Crystal record: K4Li4Se3S (I4mm)

This crystal was modelled from KLiSe (P4/nmm) by replacing 25% of the Se by S in an ordered pattern.

Method
Structure relaxed by PBEsol in the program VASP. Also run on that structure: the hybrid HSE06@PBE (GPAW).

Computing times, on virtual CPUs of a shared Intel Xeon server
Method | k-points | One run
PBEsol (VASP) | 5×5×5 | not given
HSE06@PBE (GPAW) | 3×3×3 | 4.1 min on 2 CPUs
One run is the wall time to compute the 12-atom cell from scratch, at fixed geometry with those k-points, plus any analysis of its bands, orbitals and charges, which differs between methods.

The formation energy's elemental references include the S8 molecule. The thermal expansion is from quasi-harmonic theory to first order, for the perfect crystal. Against 85 measured crystals, PBEsol's mean coefficient was typically 8% off in insulators and 12% in metals, mostly too low, and one time in ten a quarter off or more. The phonons were computed in supercells, with k-meshes of their own. The learned potential's expansion is only a rough guide: typically 10% off PBEsol's, and at times a third or more.

Properties
Property | Method and value
Band gap (eV) | PBEsol gives 2.69, HSE06@PBE gives 3.72
Formation energy (eV/atom) | PBEsol gives −1.227
Volume per atom (Å³) | PBEsol gives 23.13
Mean linear thermal expansion coefficient at 300 K (10⁻⁶/K) | PBEsol gives 27.8

In PBEsol the gap is nearly direct in this ordered cell; the valence edge is mainly Se p; the conduction edge is mainly Se s and K s.

Stability
At 0 K, PBEsol finds no imaginary vibration at the zone centre. Its PBEsol energy of mixing from KLiSe and KLiS in the P4/nmm structure is +3 meV/atom.

Structure
The crystal is tetragonal (I4mm). Its primitive cell in fractional coordinates:
a, b, c = 6.242, 6.242, 8.378 Å; α, β, γ = 111.87°, 111.87°, 90°
Li 0.996 0.5076 0.0036
Li 0.5076 0.996 0.0036
Li 0.996 0.996 0.0036
Li 0.5076 0.5076 0.0036
K 0.0784 0.0784 0.6568
K 0.5803 0.5803 0.6605
K 0.4185 0.9185 0.3369
K 0.9185 0.4185 0.3369
S 0.8424 0.8424 0.1848
Se 0.3477 0.3477 0.1953
Se 0.6536 0.1536 0.8071
Se 0.1536 0.6536 0.8071